Relaxed structures: Ti2Se3

Films of Ti2Se3 were cut with (11-20) or (10-11) faces. Each has the bulk's composition, and bare surfaces. The in-plane lattice was held at the bulk's, and all atoms relaxed.

Ti2Se3 (R-3c), relaxed in r2SCAN+D3(BJ)-ATM:
{"group": "R-3c", "cell": {"a": 6.348, "c": 17.515}, "sites": [["Se", "18e", 0, 0.3345, 0.75], ["Ti", "12c", 0, 0, 0.1696]]}

The (11-20) surface of Ti2Se3 (R-3c), 12.5 Å film, relaxed in r2SCAN:
40
Lattice="9.4225 0.1151 0 -0.8223 6.8703 0 0 0 24.4771" pbc="T T F"
Se 8.481 1.134 6.335
Se 1.944 3.464 6.332
Se 4.83 5.909 6.335
Ti 1.301 1.424 7.541
Ti 2.588 5.504 7.541
Ti 6.229 1.116 7.62
Ti 7.082 5.927 7.62
Se 3.729 1.103 8.411
Se 0.16 5.825 8.411
Se 6.656 3.521 8.488
Se 0.462 2.367 9.602
Se 3.427 4.561 9.602
Se 7.067 0.086 9.686
Ti 2.818 2.299 10.605
Ti 1.071 4.629 10.605
Ti 7.517 2.467 10.69
Ti 5.794 4.576 10.69
Se 2.356 0.029 11.725
Se 5.196 2.303 11.686
Se 8.115 4.74 11.686
Se 8.526 1.304 12.791
Se 1.944 3.464 12.752
Se 4.785 5.739 12.791
Ti 6.206 1.14 13.787
Ti 7.106 5.903 13.787
Ti 1.482 1.193 13.872
Ti 2.407 5.734 13.872
Se 6.656 3.521 14.791
Se 3.838 1.125 14.876
Se 0.051 5.802 14.876
Se 7.067 0.086 15.989
Se 0.571 2.39 16.066
Se 3.318 4.538 16.066
Ti 2.999 2.068 16.936
Ti 7.493 2.492 16.858
Ti 5.818 4.551 16.858
Ti 0.89 4.859 16.936
Se 2.356 0.029 18.146
Se 5.242 2.474 18.142
Se 8.07 4.569 18.142

The (11-20) surface of Ti2Se3 (R-3c), 12.5 Å film, relaxed in PBEsol:
40
Lattice="9.2879 0 0 -0.8939 6.818 0 0 0 24.4771" pbc="T T F"
Se 8.322 1.058 6.455
Se 1.875 3.409 6.491
Se 4.716 5.76 6.455
Ti 1.252 1.334 7.61
Ti 2.498 5.484 7.61
Ti 6.103 1.035 7.742
Ti 6.935 5.783 7.742
Se 3.671 1.091 8.494
Se 6.519 3.409 8.54
Se 0.079 5.727 8.494
Se 0.413 2.318 9.637
Se 3.337 4.5 9.637
Se 6.966 0 9.782
Ti 2.758 2.259 10.655
Ti 7.393 2.347 10.724
Ti 5.645 4.471 10.724
Ti 0.992 4.559 10.655
Se 2.322 0 11.707
Se 5.075 2.201 11.715
Se 7.963 4.617 11.715
Se 8.41 1.208 12.762
Se 1.875 3.409 12.77
Se 4.628 5.61 12.762
Ti 6.092 1.062 13.753
Ti 1.439 1.15 13.822
Ti 2.311 5.668 13.822
Ti 6.947 5.756 13.753
Se 6.519 3.409 14.695
Se 3.784 1.091 14.84
Se -0.034 5.727 14.84
Se 6.966 0 15.937
Se 0.526 2.318 15.983
Se 3.224 4.5 15.983
Ti 7.382 2.374 16.735
Ti 5.656 4.444 16.735
Ti 2.945 2.075 16.867
Ti 0.805 4.743 16.867
Se 2.322 0 17.986
Se 5.163 2.351 18.022
Se 7.875 4.467 18.022

The (11-20) surface of Ti2Se3 (R-3c), 12.5 Å film, relaxed in r2SCAN+D3(BJ)-ATM:
40
Lattice="9.3705 0.0899 0 -0.8358 6.8423 0 0 0 24.4771" pbc="T T F"
Se 8.434 1.112 6.349
Se 4.786 5.865 6.349
Se 1.925 3.444 6.35
Ti 6.19 1.098 7.641
Ti 1.291 1.406 7.559
Ti 2.558 5.481 7.559
Ti 7.03 5.88 7.641
Se 3.712 1.095 8.436
Se 0.138 5.792 8.436
Se 6.61 3.489 8.5
Se 0.452 2.347 9.615
Se 3.398 4.54 9.615
Se 7.028 0.067 9.704
Ti 2.802 2.284 10.617
Ti 1.047 4.604 10.617
Ti 7.472 2.435 10.697
Ti 5.748 4.542 10.697
Se 2.343 0.022 11.722
Se 5.157 2.275 11.695
Se 8.063 4.702 11.695
Se 8.481 1.281 12.782
Se 1.925 3.444 12.756
Se 4.739 5.697 12.782
Ti 6.166 1.121 13.78
Ti 7.054 5.856 13.78
Ti 1.465 1.182 13.86
Ti 2.384 5.705 13.86
Se 6.61 3.489 14.773
Se 3.816 1.119 14.862
Se 0.034 5.768 14.862
Se 7.028 0.067 15.977
Se 0.556 2.371 16.041
Se 3.294 4.516 16.041
Ti 7.448 2.459 16.837
Ti 5.772 4.519 16.837
Ti 2.976 2.06 16.918
Ti 0.873 4.828 16.918
Se 2.343 0.022 18.127
Se 5.204 2.444 18.128
Se 8.016 4.533 18.128

The (10-11) surface of Ti2Se3 (R-3c), 10.3 Å film, relaxed in r2SCAN+D3(BJ)-ATM:
20
Lattice="6.3482 0 0 -3.1741 6.1189 0 0 0 22.4237" pbc="T T F"
Se 1.219 1.843 5.707
Se 1.357 5.165 7.12
Ti -0.36 1.06 7.286
Ti 2.153 2.814 7.789
Se 4.756 3.038 8.1
Se 1.317 0.51 8.928
Ti 0.042 4.816 9.366
Se 2.098 3.607 10.146
Ti -0.097 2.232 10.191
Se 4.281 0.642 10.851
Se -1.107 4.123 11.573
Ti 3.271 2.533 12.232
Se 1.076 1.159 12.278
Ti -0.042 6.068 13.057
Se 1.857 4.256 13.496
Se 4.766 1.727 14.324
Ti 1.021 1.952 14.635
Ti 3.534 3.705 15.137
Se -1.357 5.719 15.303
Se 1.955 2.923 16.717
